Relaxed structures: Sb

In pure Sb, every Sb atom was replaced by As or Bi. Each began in the structure of Sb, and the atoms and the lattice relaxed within its symmetry.

Sb (Pm-3m), unstable to distortion according to a learned potential, relaxed in PBE (VASP):
{"group": "Pm-3m", "cell": {"a": 3.11}, "sites": [["Sb", "1a", 0, 0, 0]]}

As (Pm-3m), unstable to distortion according to a learned potential, relaxed in PBE (VASP):
{"group": "Pm-3m", "cell": {"a": 2.735}, "sites": [["As", "1a", 0, 0, 0]]}
